Computed properties of SnPb4SSe4 (I4mm)

This crystal was built from MgPb4SSe4 (I4mm; itself made from PbSe by substitution) by replacing Mg by Be, then replacing Be by Sn.

How was it computed?
Structure relaxed by rev-vdW-DF2 in the program VASP. Also run on that structure: the hybrid B3LYP (VASP) and r2SCAN+rVV10 (VASP).

Computing times, on virtual CPUs of a shared server
Method | k-points | One run
rev-vdW-DF2 (VASP) | 6×6×6 | 2.8 min on 4 CPUs
r2SCAN+rVV10 (VASP) | 6×6×6 | 9.9 min on 1 CPU
B3LYP (VASP) | 4×4×4 | 9.5 min on 8 CPUs
One run is the wall time to compute the 10-atom cell from scratch, at fixed geometry with those k-points, plus any analysis of its bands, orbitals and charges, which differs between methods.

Spin-orbit coupling is left out of the properties listed below, though the crystal holds Pb. The formation energy's elemental references include the S8 molecule.

Where are the atoms?
data_SnPb4SSe4
_symmetry_space_group_name_H-M 'I4mm'
_symmetry_Int_Tables_number 107
_cell_length_a 4.316
_cell_length_b 4.316
_cell_length_c 30.504
_cell_angle_alpha 90
_cell_angle_beta 90
_cell_angle_gamma 90
loop_
_atom_site_label
_atom_site_fract_x
_atom_site_fract_y
_atom_site_fract_z
Sn1 0 0 0.1995
S1 0 0 0.9005
Se1 0 0 0.1012
Se2 0 0 0.7011
Se3 0 0 0.299
Se4 0 0 0.4996
Pb1 0 0 0.9975
Pb2 0 0 0.6005
Pb3 0 0 0.8017
Pb4 0 0 0.3994

Sn has 6 Se at 3.00 to 3.05 Å.

What does the calculation predict?
Property | Method and value
Band gap (eV) | rev-vdW-DF2 gives 0.05, B3LYP gives 0.90, r2SCAN+rVV10 gives 0.19
Formation energy (eV/atom) | rev-vdW-DF2 gives −0.565
Volume per atom (Å³) | rev-vdW-DF2 gives 28.41

The rev-vdW-DF2 gap is so narrow that the bands may be crossed or inverted.